Relaxed structures: Ti2AlSi3

Films of Ti2AlSi3 with (010) faces were cut to different thicknesses. Each has the bulk's composition, and bare surfaces. Indices refer to the conventional cell of the ordered crystal (Amm2). The in-plane lattice was held at the bulk's, and all atoms relaxed.

Ti2AlSi3 (Amm2), relaxed in PBEsol (GPAW):
{"group": "Amm2", "cell": {"a": 3.59, "b": 3.596, "c": 13.354}, "sites": [["Al", "2a", 0, 0, 0.7515], ["Si", "2a", 0, 0, 0.4371], ["Si", "2b", 0.5, 0, 0.2481], ["Si", "2b", 0.5, 0, 0.5624], ["Ti", "2a", 0, 0, 0.0969], ["Ti", "2b", 0.5, 0, 0.9038]]}

The (010) surface of Ti2AlSi3 (Amm2), 3.6 Å film, relaxed in PBEsol (GPAW):
12
Lattice="13.3538 0 0 0 3.5898 0 0 0 14.798" pbc="T T F"
Si 0.05 0 5.367
Si 1.456 1.795 6.109
Si 9.122 1.795 6.434
Ti 12.032 1.795 6.65
Ti 7.206 0 6.838
Al 3.516 0 6.93
Al 10.193 0 7.868
Ti 0.529 0 7.96
Ti 5.355 1.795 8.149
Si 2.445 1.795 8.364
Si 8.133 1.795 8.689
Si 6.726 0 9.431

The (010) surface of Ti2AlSi3 (Amm2), 5.4 Å film, relaxed in PBEsol (GPAW):
18
Lattice="13.3538 0 0 0 3.5898 0 0 0 16.5961" pbc="T T F"
Si 12.374 0 6.331
Si 0.846 1.795 6.336
Al 3.015 0 6.367
Si 10.215 1.795 6.475
Ti 8.164 0 6.576
Ti 5.266 1.795 6.814
Ti 1.039 0 8.298
Si 6.084 0 8.298
Al 10.201 0 8.298
Si 3.056 1.795 8.298
Si 7.799 1.795 8.298
Ti 12.24 1.795 8.298
Ti 5.266 1.795 9.782
Ti 8.164 0 10.02
Si 10.215 1.795 10.121
Al 3.015 0 10.229
Si 12.374 0 10.265
Si 0.846 1.795 10.26

The (010) surface of Ti2AlSi3 (Amm2), 7.2 Å film, relaxed in PBEsol (GPAW):
24
Lattice="13.3538 0 0 0 3.5898 0 0 0 18.3941" pbc="T T F"
Al 2.941 0 6.301
Ti 8.261 0 6.452
Si 12.41 0 6.533
Si 0.828 1.795 6.542
Ti 5.19 1.795 6.478
Si 10.309 1.795 6.545
Si 5.855 0 8.042
Si 7.596 1.795 8.05
Si 3.198 1.795 8.183
Al 10.142 0 8.353
Ti 1.178 0 8.524
Ti 12.209 1.795 8.553
Ti 5.532 1.795 9.841
Ti 7.855 0 9.87
Al 3.465 0 10.041
Si 9.875 1.795 10.211
Si 0.919 1.795 10.344
Si 12.532 0 10.352
Si 3.632 1.795 11.85
Ti 1.585 0 11.942
Si 5.733 0 11.861
Si 7.504 1.795 11.852
Ti 11.867 1.795 11.916
Al 9.618 0 12.093
